Relaxed structures: Mg2Sn3O8

In Mg2Sn3O8, one Mg atom in 4 (4-fold site) was replaced by Zn, Au or Bi. All runs used one cell of 26 atoms, in which the atoms and the lattice relaxed.

Zn substituting for Mg (4-fold site) in Mg2Sn3O8 (P63mc), 1 in 4, relaxed in r2SCAN (VASP):
{"group": "P3m1", "cell": {"a": 6.248, "c": 9.322}, "sites": [["Mg", "1b", "1/3", "2/3", 0.5315], ["Mg", "1c", "2/3", "1/3", 0.0325], ["Mg", "1c", "2/3", "1/3", 0.4042], ["O", "1a", 0, 0, 0.3594], ["O", "1a", 0, 0, 0.8592], ["O", "1b", "1/3", "2/3", 0.1255], ["O", "1c", "2/3", "1/3", 0.6247], ["O", "3d", 0.0362, 0.5181, 0.3724], ["O", "3d", 0.1685, 0.337, 0.6401], ["O", "3d", 0.3393, 0.1697, 0.1423], ["O", "3d", 0.5179, 0.0358, 0.872], ["Sn", "3d", 0.1644, 0.3287, 0.2448], ["Sn", "3d", 0.3277, 0.1639, 0.7437], ["Zn", "1b", "1/3", "2/3", 0.9042]]}

Zn substituting for Mg (4-fold site) in Mg2Sn3O8 (P63mc), 1 in 4, relaxed in PBE (VASP):
{"group": "P3m1", "cell": {"a": 6.315, "c": 9.492}, "sites": [["Mg", "1b", "1/3", "2/3", 0.5314], ["Mg", "1c", "2/3", "1/3", 0.0328], ["Mg", "1c", "2/3", "1/3", 0.4039], ["O", "1a", 0, 0, 0.3592], ["O", "1a", 0, 0, 0.8584], ["O", "1b", "1/3", "2/3", 0.1255], ["O", "1c", "2/3", "1/3", 0.624], ["O", "3d", 0.0362, 0.5181, 0.3727], ["O", "3d", 0.1685, 0.3371, 0.6402], ["O", "3d", 0.3398, 0.1699, 0.1431], ["O", "3d", 0.5182, 0.0363, 0.8719], ["Sn", "3d", 0.1643, 0.3287, 0.2449], ["Sn", "3d", 0.3275, 0.1638, 0.7433], ["Zn", "1b", "1/3", "2/3", 0.9037]]}

Au substituting for Mg (4-fold site) in Mg2Sn3O8 (P63mc), 1 in 4, spin-polarized, relaxed in r2SCAN (VASP):
{"group": "P3m1", "cell": {"a": 6.303, "c": 9.453}, "sites": [["Au", "1b", "1/3", "2/3", 0.8898], ["Mg", "1b", "1/3", "2/3", 0.5303], ["Mg", "1c", "2/3", "1/3", 0.0368], ["Mg", "1c", "2/3", "1/3", 0.4009], ["O", "1a", 0, 0, 0.3615], ["O", "1a", 0, 0, 0.8499], ["O", "1b", "1/3", "2/3", 0.1422], ["O", "1c", "2/3", "1/3", 0.619], ["O", "3d", 0.0355, 0.5178, 0.3768], ["O", "3d", 0.1687, 0.3373, 0.6382], ["O", "3d", 0.3398, 0.1699, 0.1489], ["O", "3d", 0.5297, 0.0594, 0.8677], ["Sn", "3d", 0.1645, 0.329, 0.2501], ["Sn", "3d", 0.3282, 0.1641, 0.7371]]}

Au substituting for Mg (4-fold site) in Mg2Sn3O8 (P63mc), 1 in 4, spin-polarized, relaxed in PBE (VASP):
{"group": "P3m1", "cell": {"a": 6.37, "c": 9.627}, "sites": [["Au", "1b", "1/3", "2/3", 0.8886], ["Mg", "1b", "1/3", "2/3", 0.5298], ["Mg", "1c", "2/3", "1/3", 0.0376], ["Mg", "1c", "2/3", "1/3", 0.4008], ["O", "1a", 0, 0, 0.361], ["O", "1a", 0, 0, 0.8494], ["O", "1b", "1/3", "2/3", 0.1414], ["O", "1c", "2/3", "1/3", 0.6187], ["O", "3d", 0.0355, 0.5178, 0.3769], ["O", "3d", 0.1687, 0.3374, 0.6384], ["O", "3d", 0.3405, 0.1702, 0.1496], ["O", "3d", 0.5295, 0.0591, 0.8679], ["Sn", "3d", 0.1645, 0.3291, 0.25], ["Sn", "3d", 0.3281, 0.1641, 0.7371]]}

Bi substituting for Mg (4-fold site) in Mg2Sn3O8 (P63mc), 1 in 4, relaxed in r2SCAN (VASP):
{"group": "P3m1", "cell": {"a": 6.427, "c": 9.345}, "sites": [["Bi", "1b", "1/3", "2/3", 0.8825], ["Mg", "1b", "1/3", "2/3", 0.5239], ["Mg", "1c", "2/3", "1/3", 0.0359], ["Mg", "1c", "2/3", "1/3", 0.3932], ["O", "1a", 0, 0, 0.3634], ["O", "1a", 0, 0, 0.8445], ["O", "1b", "1/3", "2/3", 0.1327], ["O", "1c", "2/3", "1/3", 0.6158], ["O", "3d", 0.0387, 0.5194, 0.3755], ["O", "3d", 0.1785, 0.357, 0.6499], ["O", "3d", 0.3406, 0.1703, 0.1507], ["O", "3d", 0.5339, 0.0677, 0.8705], ["Sn", "3d", 0.1635, 0.3269, 0.2505], ["Sn", "3d", 0.3314, 0.1657, 0.7347]]}

Bi substituting for Mg (4-fold site) in Mg2Sn3O8 (P63mc), 1 in 4, relaxed in PBE (VASP):
{"group": "P3m1", "cell": {"a": 6.496, "c": 9.505}, "sites": [["Bi", "1b", "1/3", "2/3", 0.8804], ["Mg", "1b", "1/3", "2/3", 0.5229], ["Mg", "1c", "2/3", "1/3", 0.0364], ["Mg", "1c", "2/3", "1/3", 0.3928], ["O", "1a", 0, 0, 0.3623], ["O", "1a", 0, 0, 0.8444], ["O", "1b", "1/3", "2/3", 0.131], ["O", "1c", "2/3", "1/3", 0.6157], ["O", "3d", 0.0387, 0.5194, 0.3753], ["O", "3d", 0.1792, 0.3584, 0.651], ["O", "3d", 0.3412, 0.1706, 0.1509], ["O", "3d", 0.5337, 0.0674, 0.8714], ["Sn", "3d", 0.1635, 0.327, 0.2497], ["Sn", "3d", 0.3315, 0.1657, 0.7354]]}
